Relaxed structures: C4H4Br2HgN2

In C4H4Br2HgN2, every Br atom was replaced by Cl or I. Each began in the structure of C4H4Br2HgN2, and the atoms and the lattice relaxed within its symmetry.

C4H4Br2HgN2 (C2/c), relaxed in r2SCAN+D3(BJ) (our DFT code):
{"group": "C2/c", "cell": {"a": 10.377, "b": 13.222, "c": 7.331, "beta": 132.82}, "sites": [["Br", "8f", 0.2475, 0.0758, 0.4973], ["C", "8f", 0.0081, 0.3426, 0.8513], ["C", "8f", 0.0149, 0.2493, 0.9455], ["H", "8f", 0.0153, 0.4118, 0.9361], ["H", "8f", 0.0274, 0.242, 0.1041], ["Hg", "4a", 0, 0, 0], ["N", "8f", 0.007, 0.1629, 0.8462]]}

C4H4Br2HgN2 (C2/c), relaxed in rVV10 (our DFT code):
{"group": "C2/c", "cell": {"a": 10.339, "b": 13.321, "c": 7.423, "beta": 132.84}, "sites": [["Br", "8f", 0.248, 0.421, 0.5], ["C", "8f", 0.0115, 0.3447, 0.8535], ["C", "8f", 0.0215, 0.2517, 0.9501], ["H", "8f", 0.0219, 0.414, 0.9401], ["H", "8f", 0.0396, 0.2447, 0.1123], ["Hg", "4a", 0, 0, 0], ["N", "8f", 0.0103, 0.1651, 0.8487]]}

C4H4Br2HgN2 (C2/c), relaxed in HSE06+D3(BJ) (our DFT code):
{"group": "C2/c", "cell": {"a": 10.289, "b": 13.257, "c": 7.32, "beta": 132.71}, "sites": [["Br", "8f", 0.2464, 0.0746, 0.4987], ["C", "8f", 0.0087, 0.3419, 0.8516], ["C", "8f", 0.0161, 0.2489, 0.9458], ["H", "8f", 0.0166, 0.4109, 0.9369], ["H", "8f", 0.0296, 0.2418, 0.1053], ["Hg", "4a", 0, 0, 0], ["N", "8f", 0.0076, 0.1632, 0.8462]]}

C4H4Br2HgN2 (C2/c), relaxed in LDA (CP2K):
{"group": "C2/c", "cell": {"a": 10.266, "b": 12.801, "c": 7.23, "beta": 133.62}, "sites": [["Br", "8f", 0.2467, 0.4188, 0.5], ["C", "8f", 0.0065, 0.3451, 0.8511], ["C", "8f", 0.0119, 0.2492, 0.9458], ["H", "8f", 0.0127, 0.4175, 0.9368], ["H", "8f", 0.0227, 0.2416, 0.1067], ["Hg", "4a", 0, 0, 0], ["N", "8f", 0.0056, 0.1603, 0.846]]}

C4H4Cl2HgN2 (C2/c), relaxed in r2SCAN+D3(BJ) (our DFT code):
{"group": "C2/c", "cell": {"a": 10.01, "b": 12.972, "c": 7.13, "beta": 133.26}, "sites": [["C", "8f", 0.0108, 0.3473, 0.8563], ["C", "8f", 0.0202, 0.2522, 0.9554], ["Cl", "8f", 0.2441, 0.0743, 0.4927], ["H", "8f", 0.0204, 0.4177, 0.9454], ["H", "8f", 0.0376, 0.2448, 0.1222], ["Hg", "4a", 0, 0, 0], ["N", "8f", 0.0096, 0.1642, 0.8512]]}

C4H4Cl2HgN2 (C2/c), relaxed in rVV10 (our DFT code):
{"group": "C2/c", "cell": {"a": 9.992, "b": 13.047, "c": 7.202, "beta": 133.21}, "sites": [["C", "8f", 0.0135, 0.3495, 0.8581], ["C", "8f", 0.0255, 0.2545, 0.9593], ["Cl", "8f", 0.2481, 0.0773, 0.4948], ["H", "8f", 0.0258, 0.4201, 0.9487], ["H", "8f", 0.0473, 0.2473, 0.1291], ["Hg", "4a", 0, 0, 0], ["N", "8f", 0.0123, 0.1662, 0.8533]]}

C4H4Cl2HgN2 (C2/c), relaxed in HSE06+D3(BJ) (our DFT code):
{"group": "C2/c", "cell": {"a": 9.988, "b": 13.033, "c": 7.123, "beta": 133.02}, "sites": [["C", "8f", 0.0114, 0.3461, 0.8565], ["C", "8f", 0.0212, 0.2515, 0.9554], ["Cl", "8f", 0.2414, 0.072, 0.4917], ["H", "8f", 0.0217, 0.4161, 0.9462], ["H", "8f", 0.0395, 0.2443, 0.1229], ["Hg", "4a", 0, 0, 0], ["N", "8f", 0.0099, 0.1644, 0.8509]]}

C4H4Cl2HgN2 (C2/c), relaxed in LDA (CP2K):
{"group": "C2/c", "cell": {"a": 9.779, "b": 12.58, "c": 7.019, "beta": 133.69}, "sites": [["C", "8f", 0.0127, 0.3503, 0.8592], ["C", "8f", 0.0236, 0.2528, 0.9615], ["Cl", "8f", 0.2496, 0.4197, 0.5049], ["H", "8f", 0.025, 0.424, 0.9526], ["H", "8f", 0.045, 0.245, 0.1359], ["Hg", "4a", 0, 0, 0], ["N", "8f", 0.0112, 0.1625, 0.8536]]}

C4H4I2HgN2 (C2/c), relaxed in HSE06+D3(BJ) (our DFT code):
{"group": "C2/c", "cell": {"a": 10.424, "b": 13.787, "c": 7.798, "beta": 130.22}, "sites": [["C", "8f", 0.0143, 0.3388, 0.8492], ["C", "8f", 0.0265, 0.2494, 0.9404], ["H", "8f", 0.0274, 0.4053, 0.9326], ["H", "8f", 0.0479, 0.2428, 0.0956], ["Hg", "4a", 0, 0, 0], ["I", "8f", 0.2496, 0.4211, 0.4757], ["N", "8f", 0.0127, 0.1667, 0.8439]]}

C4H4I2HgN2 (C2/c), held on the lattice of C4H4Br2HgN2, relaxed in r2SCAN+D3(BJ) (our DFT code):
{"group": "C2/c", "cell": {"a": 10.501, "b": 13.194, "c": 7.34, "beta": 133.5}, "sites": [["C", "8f", 0.0025, 0.3435, 0.846], ["C", "8f", 0.0046, 0.2502, 0.9358], ["H", "8f", 0.0049, 0.4131, 0.9255], ["H", "8f", 0.0085, 0.2429, 0.0862], ["Hg", "4a", 0, 0, 0], ["I", "8f", 0.241, 0.4144, 0.4917], ["N", "8f", 0.0022, 0.1639, 0.8415]]}

C4H4I2HgN2 (C2/c), held on the lattice of C4H4Br2HgN2, relaxed in rVV10 (our DFT code):
{"group": "C2/c", "cell": {"a": 10.339, "b": 13.321, "c": 7.422, "beta": 132.81}, "sites": [["C", "8f", 0.0114, 0.3456, 0.8532], ["C", "8f", 0.0208, 0.2527, 0.9491], ["H", "8f", 0.0223, 0.4151, 0.9395], ["H", "8f", 0.0381, 0.2456, 0.1105], ["Hg", "4a", 0, 0, 0], ["I", "8f", 0.2391, 0.4109, 0.4939], ["N", "8f", 0.0101, 0.1663, 0.8483]]}

C4H4I2HgN2 (C2/c), held on the lattice of C4H4Br2HgN2, relaxed in HSE06+D3(BJ) (our DFT code):
{"group": "C2/c", "cell": {"a": 10.414, "b": 13.222, "c": 7.324, "beta": 133.39}, "sites": [["C", "8f", 0.0041, 0.3426, 0.8474], ["C", "8f", 0.0075, 0.2496, 0.938], ["H", "8f", 0.0079, 0.412, 0.9285], ["H", "8f", 0.0139, 0.2424, 0.0911], ["Hg", "4a", 0, 0, 0], ["I", "8f", 0.2414, 0.4152, 0.4923], ["N", "8f", 0.0036, 0.164, 0.8424]]}

C4H4I2HgN2 (C2/c), held on the lattice of C4H4Br2HgN2, relaxed in LDA (CP2K):
{"group": "C2/c", "cell": {"a": 10.322, "b": 12.802, "c": 7.24, "beta": 134.0}, "sites": [["C", "8f", 0.0019, 0.3455, 0.8466], ["C", "8f", 0.0034, 0.2498, 0.9371], ["H", "8f", 0.0038, 0.4181, 0.9272], ["H", "8f", 0.0063, 0.2419, 0.0904], ["Hg", "4a", 0, 0, 0], ["I", "8f", 0.237, 0.4097, 0.4887], ["N", "8f", 0.0016, 0.1612, 0.8418]]}
